Relaxed structures: CrCuAl2

In CrCuAl2, one Cr atom in 8 was replaced by V, Fe or Ni. All runs used one cell of 32 atoms, in which the atoms and the lattice relaxed.

CrCuAl2 (P4/mmm), spin-polarized, relaxed in PBEsol:
{"group": "P4/mmm", "cell": {"a": 3.923, "c": 3.329}, "sites": [["Al", "2e", 0, 0.5, 0.5], ["Cr", "1a", 0, 0, 0], ["Cu", "1c", 0.5, 0.5, 0]]}

CrCuAl2 (P4/mmm), spin-polarized, relaxed in HSE06 (doubtful):
{"group": "P4/mmm", "cell": {"a": 4.089, "c": 3.414}, "sites": [["Al", "2e", 0, 0.5, 0.5], ["Cr", "1a", 0, 0, 0], ["Cu", "1c", 0.5, 0.5, 0]]}

V substituting for Cr in CrCuAl2 (P4/mmm), 1 in 8, spin-polarized, relaxed in PBEsol:
{"group": "I4/mmm", "cell": {"a": 7.816, "c": 13.493}, "sites": [["Al", "16n", 0, 0.2507, 0.3754], ["Al", "16n", 0, 0.2513, 0.1273], ["Cr", "2b", 0, 0, 0.5], ["Cr", "4c", 0, 0.5, 0], ["Cr", "4d", 0, 0.5, 0.25], ["Cr", "4e", 0, 0, 0.2514], ["Cu", "8f", 0.25, 0.25, 0.25], ["Cu", "8h", 0.2496, 0.2496, 0], ["V", "2a", 0, 0, 0]]}

V substituting for Cr in CrCuAl2 (P4/mmm), 1 in 8, spin-polarized, relaxed in r2SCAN (doubtful):
{"group": "I4/mmm", "cell": {"a": 8.15, "c": 12.99}, "sites": [["Al", "16n", 0, 0.2496, 0.3751], ["Al", "16n", 0, 0.2496, 0.1255], ["Cr", "2b", 0, 0, 0.5], ["Cr", "4c", 0, 0.5, 0], ["Cr", "4d", 0, 0.5, 0.25], ["Cr", "4e", 0, 0, 0.251], ["Cu", "8f", 0.25, 0.25, 0.25], ["Cu", "8h", 0.2496, 0.2496, 0.5], ["V", "2a", 0, 0, 0]]}

V substituting for Cr in CrCuAl2 (P4/mmm), 1 in 8, spin-polarized, relaxed in HSE06 (doubtful):
{"group": "I4/mmm", "cell": {"a": 8.237, "c": 13.38}, "sites": [["Al", "16n", 0, 0.2493, 0.3743], ["Al", "16n", 0, 0.2501, 0.1237], ["Cr", "2b", 0, 0, 0.5], ["Cr", "4c", 0, 0.5, 0], ["Cr", "4d", 0, 0.5, 0.25], ["Cr", "4e", 0, 0, 0.247], ["Cu", "8f", 0.25, 0.25, 0.25], ["Cu", "8h", 0.2488, 0.2488, 0.5], ["V", "2a", 0, 0, 0]]}

Fe substituting for Cr in CrCuAl2 (P4/mmm), 1 in 8, spin-polarized, relaxed in PBEsol:
{"group": "I4/mmm", "cell": {"a": 7.836, "c": 13.317}, "sites": [["Al", "16n", 0, 0.2477, 0.1241], ["Al", "16n", 0, 0.2496, 0.3748], ["Cr", "2b", 0, 0, 0.5], ["Cr", "4c", 0, 0.5, 0], ["Cr", "4d", 0, 0.5, 0.25], ["Cr", "4e", 0, 0, 0.2504], ["Cu", "8f", 0.25, 0.25, 0.25], ["Cu", "8h", 0.2492, 0.2492, 0.5], ["Fe", "2a", 0, 0, 0]]}

Fe substituting for Cr in CrCuAl2 (P4/mmm), 1 in 8, spin-polarized, relaxed in r2SCAN (doubtful):
{"group": "I4/mmm", "cell": {"a": 8.122, "c": 12.943}, "sites": [["Al", "16n", 0, 0.2441, 0.1243], ["Al", "16n", 0, 0.2509, 0.3759], ["Cr", "2b", 0, 0, 0.5], ["Cr", "4c", 0, 0.5, 0], ["Cr", "4d", 0, 0.5, 0.25], ["Cr", "4e", 0, 0, 0.2569], ["Cu", "8f", 0.25, 0.25, 0.25], ["Cu", "8h", 0.2496, 0.2496, 0.5], ["Fe", "2a", 0, 0, 0]]}

Fe substituting for Cr in CrCuAl2 (P4/mmm), 1 in 8, spin-polarized, relaxed in HSE06 (doubtful):
{"group": "I4/mmm", "cell": {"a": 8.223, "c": 13.377}, "sites": [["Al", "16n", 0, 0.2468, 0.1224], ["Al", "16n", 0, 0.2506, 0.3756], ["Cr", "2b", 0, 0, 0.5], ["Cr", "4c", 0, 0.5, 0], ["Cr", "4d", 0, 0.5, 0.25], ["Cr", "4e", 0, 0, 0.2514], ["Cu", "8f", 0.25, 0.25, 0.25], ["Cu", "8h", 0.2474, 0.2474, 0.5], ["Fe", "2a", 0, 0, 0]]}

Ni substituting for Cr in CrCuAl2 (P4/mmm), 1 in 8, spin-polarized, relaxed in PBEsol:
{"group": "I4/mmm", "cell": {"a": 7.993, "c": 12.81}, "sites": [["Al", "16n", 0, 0.248, 0.3747], ["Al", "16n", 0, 0.2487, 0.1209], ["Cr", "2b", 0, 0, 0.5], ["Cr", "4c", 0, 0.5, 0], ["Cr", "4d", 0, 0.5, 0.25], ["Cr", "4e", 0, 0, 0.2459], ["Cu", "8f", 0.25, 0.25, 0.25], ["Cu", "8h", 0.2454, 0.2454, 0.5], ["Ni", "2a", 0, 0, 0]]}

Ni substituting for Cr in CrCuAl2 (P4/mmm), 1 in 8, spin-polarized, relaxed in r2SCAN (doubtful):
{"group": "I4/mmm", "cell": {"a": 8.251, "c": 12.417}, "sites": [["Al", "16n", 0, 0.247, 0.1201], ["Al", "16n", 0, 0.2523, 0.3758], ["Cr", "2b", 0, 0, 0.5], ["Cr", "4c", 0, 0.5, 0], ["Cr", "4d", 0, 0.5, 0.25], ["Cr", "4e", 0, 0, 0.2532], ["Cu", "8f", 0.25, 0.25, 0.25], ["Cu", "8h", 0.2473, 0.2473, 0.5], ["Ni", "2a", 0, 0, 0]]}

Ni substituting for Cr in CrCuAl2 (P4/mmm), 1 in 8, spin-polarized, relaxed in HSE06 (doubtful):
{"group": "I4/mmm", "cell": {"a": 8.171, "c": 13.457}, "sites": [["Al", "16n", 0, 0.2444, 0.1222], ["Al", "16n", 0, 0.2508, 0.376], ["Cr", "2b", 0, 0, 0.5], ["Cr", "4c", 0, 0.5, 0], ["Cr", "4d", 0, 0.5, 0.25], ["Cr", "4e", 0, 0, 0.2535], ["Cu", "8f", 0.25, 0.25, 0.25], ["Cu", "8h", 0.249, 0.249, 0.5], ["Ni", "2a", 0, 0, 0]]}
